Relaxed structures: ZnCdTe2

Biaxial strain was applied to ZnCdTe2 in the (0001) plane. Positive strain is tensile. Indices refer to the conventional cell of the ordered crystal (R3m). On the cubic axes of the simpler crystal in which Zn and Cd aren't told apart, (0001) is of the type {111}. The atoms and the rest of the lattice relaxed, so that the only stress is the imposed one.

ZnCdTe2 (R3m), relaxed in PBE (VASP):
{"group": "R3m", "cell": {"a": 4.519, "c": 44.545}, "sites": [["Cd", "3a", 0, 0, 0.5018], ["Cd", "3a", 0, 0, 0.7469], ["Te", "3a", 0, 0, 0.1926], ["Te", "3a", 0, 0, 0.4379], ["Te", "3a", 0, 0, 0.6829], ["Te", "3a", 0, 0, 0.9376], ["Zn", "3a", 0, 0, 0.2526], ["Zn", "3a", 0, 0, 0.9978]]}

ZnCdTe2 (R3m), +0.75% biaxial strain in the (0001) plane, relaxed in PBE (VASP):
{"group": "R3m", "cell": {"a": 4.553, "c": 44.327}, "sites": [["Cd", "3a", 0, 0, 0.2528], ["Cd", "3a", 0, 0, 0.498], ["Te", "3a", 0, 0, 0.0626], ["Te", "3a", 0, 0, 0.3172], ["Te", "3a", 0, 0, 0.5623], ["Te", "3a", 0, 0, 0.8077], ["Zn", "3a", 0, 0, 0.0021], ["Zn", "3a", 0, 0, 0.7474]]}

ZnCdTe2 (R3m), +1.5% biaxial strain in the (0001) plane, relaxed in PBE (VASP):
{"group": "R3m", "cell": {"a": 4.587, "c": 44.115}, "sites": [["Cd", "3a", 0, 0, 0.5022], ["Cd", "3a", 0, 0, 0.7475], ["Te", "3a", 0, 0, 0.1921], ["Te", "3a", 0, 0, 0.4376], ["Te", "3a", 0, 0, 0.6827], ["Te", "3a", 0, 0, 0.9373], ["Zn", "3a", 0, 0, 0.2527], ["Zn", "3a", 0, 0, 0.998]]}

ZnCdTe2 (R3m), +2.25% biaxial strain in the (0001) plane, relaxed in PBE (VASP):
{"group": "R3m", "cell": {"a": 4.621, "c": 43.904}, "sites": [["Cd", "3a", 0, 0, 0.2523], ["Cd", "3a", 0, 0, 0.4976], ["Te", "3a", 0, 0, 0.0629], ["Te", "3a", 0, 0, 0.3174], ["Te", "3a", 0, 0, 0.5626], ["Te", "3a", 0, 0, 0.8082], ["Zn", "3a", 0, 0, 0.0018], ["Zn", "3a", 0, 0, 0.7472]]}

ZnCdTe2 (R3m), +2.25% biaxial strain in the (0001) plane, other dimensions held, relaxed in PBE (VASP):
{"group": "R3m", "cell": {"a": 4.621, "c": 44.545}, "sites": [["Cd", "3a", 0, 0, 0.2524], ["Cd", "3a", 0, 0, 0.4978], ["Te", "3a", 0, 0, 0.0627], ["Te", "3a", 0, 0, 0.3171], ["Te", "3a", 0, 0, 0.5624], ["Te", "3a", 0, 0, 0.808], ["Zn", "3a", 0, 0, 0.0021], ["Zn", "3a", 0, 0, 0.7475]]}
